Relaxed structures: Ti4NbN5

A uniaxial stress strained Ti4NbN5 along [0001]. Positive strain is tensile. Indices refer to the conventional cell of the ordered crystal (R-3m). On the cubic axes of the simpler crystal in which Ti and Nb aren't told apart, [0001] is of the type <111>. The atoms and the rest of the lattice relaxed, so that the only stress is the imposed one.

Ti4NbN5 (R-3m), relaxed in LDA (VASP):
{"group": "R-3m", "cell": {"a": 2.973, "c": 36.683}, "sites": [["N", "3b", 0, 0, 0.5], ["N", "6c", 0, 0, 0.1011], ["N", "6c", 0, 0, 0.297], ["Nb", "3a", 0, 0, 0], ["Ti", "6c", 0, 0, 0.1993], ["Ti", "6c", 0, 0, 0.4017]]}

Ti4NbN5 (R-3m), -1.5% uniaxial strain along [0001], relaxed in LDA (VASP):
{"group": "R-3m", "cell": {"a": 2.986, "c": 36.134}, "sites": [["N", "3b", 0, 0, 0.5], ["N", "6c", 0, 0, 0.1011], ["N", "6c", 0, 0, 0.2971], ["Nb", "3a", 0, 0, 0], ["Ti", "6c", 0, 0, 0.1993], ["Ti", "6c", 0, 0, 0.4016]]}

Ti4NbN5 (R-3m), +1.5% uniaxial strain along [0001], relaxed in LDA (VASP):
{"group": "R-3m", "cell": {"a": 2.96, "c": 37.235}, "sites": [["N", "3b", 0, 0, 0.5], ["N", "6c", 0, 0, 0.1012], ["N", "6c", 0, 0, 0.2968], ["Nb", "3a", 0, 0, 0], ["Ti", "6c", 0, 0, 0.1994], ["Ti", "6c", 0, 0, 0.4018]]}

Ti4NbN5 (R-3m), +3% uniaxial strain along [0001], relaxed in LDA (VASP):
{"group": "R-3m", "cell": {"a": 2.948, "c": 37.785}, "sites": [["N", "3b", 0, 0, 0.5], ["N", "6c", 0, 0, 0.1013], ["N", "6c", 0, 0, 0.2967], ["Nb", "3a", 0, 0, 0], ["Ti", "6c", 0, 0, 0.1995], ["Ti", "6c", 0, 0, 0.402]]}

Ti4NbN5 (R-3m), +3% uniaxial strain along [0001], other dimensions held, relaxed in LDA (VASP):
{"group": "R-3m", "cell": {"a": 2.973, "c": 37.785}, "sites": [["N", "3b", 0, 0, 0.5], ["N", "6c", 0, 0, 0.1012], ["N", "6c", 0, 0, 0.2969], ["Nb", "3a", 0, 0, 0], ["Ti", "6c", 0, 0, 0.1995], ["Ti", "6c", 0, 0, 0.4019]]}
